Fe2Co2PtAu3 (P4mm)

Fe2Co2PtAu3 was derived from Fe2Co2PtNi3 (P4mm; itself made from Ni3Fe by substitution) by replacing Ni by Au.

How was it computed?
Structure relaxed by PBE in a DFT program. Also run on that structure: r2SCAN. Relaxed separately: the machine-learned potential MACE-MPA-0.

Computing times, on virtual CPUs of a shared Intel Xeon (Granite Rapids) server
Method | k-points | One run
PBE | 10×10×5 | 82 s on 8 CPUs
r2SCAN | 10×10×5 | 4.7 min on 2 CPUs
MACE-MPA-0 | n/a | under 1 s on 1 CPU
One run is the wall time to compute the 8-atom cell from scratch, at fixed geometry with those k-points, plus any analysis of its bands, orbitals and charges, which differs between methods.

Bulk Fe2Co2PtAu3 was computed with parallel spins. At its relaxed geometry under PBE, the lower of two antiparallel starts ends within 15 meV per magnetic atom, so the true order is left open.

Where are the atoms?
The crystal is tetragonal (P4mm). Its primitive cell in JSON:
{"lattice_angstrom": [[0.0, 3.9123, 0.0], [0.0, 0.0, 3.9123], [7.6472, 0.0, 0.0]], "species": ["Fe", "Fe", "Co", "Co", "Au", "Au", "Au", "Pt"], "fractional": [[0.0, 0.0, 0.0522], [0.0, 0.0, 0.4575], [0.0, 0.5, 0.2527], [0.5, 0.0, 0.2527], [0.0, 0.5, 0.7453], [0.5, 0.5, 0.0189], [0.5, 0.0, 0.7453], [0.5, 0.5, 0.4754]]}

What does the calculation predict?
Method | Formation energy (eV/atom) | Spin moment per atom (μB) | Volume per atom (Å³) | Bulk modulus (GPa)
PBE | 0.027 | 1.23 | 14.63 | n/a
MACE-MPA-0 | 0.052 | n/a | 14.81 | 141
r2SCAN | n/a | 1.30 | n/a | n/a

It has no band gap in PBE, and the states at the Fermi level are mainly Fe d and Co d. The force field EAM disagrees on the bulk modulus, giving 186 GPa.

What is known of its stability?
At 0 K, MACE-MPA-0 finds no imaginary vibration in a supercell of 32 atoms. In PBE it is unstable against its elements.